Computed properties of In2GaPAs2 (Imm2)

In2GaPAs2 was modelled from Ga3PSb2 (Imm2; itself made from GaSb by substitution) by replacing Sb by As, then replacing 66.7% of the Ga by In in an ordered pattern.

We optimised the atoms and lattice with plane-wave PBE, keeping the symmetry. For comparison we relaxed it with the machine-learned potential PET-OMat-S.

Computing times, on virtual CPUs of a shared Intel Xeon (Granite Rapids) server
Method | k-points | One run
PBE | 6×6×6 | 68 s on 1 CPU
PET-OMat-S | n/a | under 1 s on 1 CPU
One run is the wall time to compute the 6-atom cell from scratch, at fixed geometry with those k-points, plus any analysis of its bands, orbitals and charges, which differs between methods.

The formation energy's elemental references include orthorhombic P.

Orthorhombic, Imm2 (No. 44), with a = 4.197 Å, b = 12.666 Å, c = 5.970 Å
P 2b (0, 1/2, 0.275)
Ga 2a (0, 0, 0.991)
In 4d (0, 0.3401, 0.006)
As 4d (0, 0.1589, 0.236)

In has 3 As at 2.65 to 2.67 and 1 P at 2.59 Å; Ga has 2 As at 2.49 and 2 P at 2.46 Å.

Method | Formation energy (eV/atom) | Volume per atom (Å³) | Bulk modulus (GPa)
PBE | −0.264 | 26.45 | 55
PET-OMat-S | −0.256 | 26.48 | 55

It has no band gap in PBE. The tight-binding model GFN1-xTB has no result, as it failed a test of convergence.

At 0 K, PBE finds no imaginary vibration at the zone centre. Its PBE energy of mixing from Ga3PAs2 and In3PAs2 in the Imm2 structure is +19 meV/atom.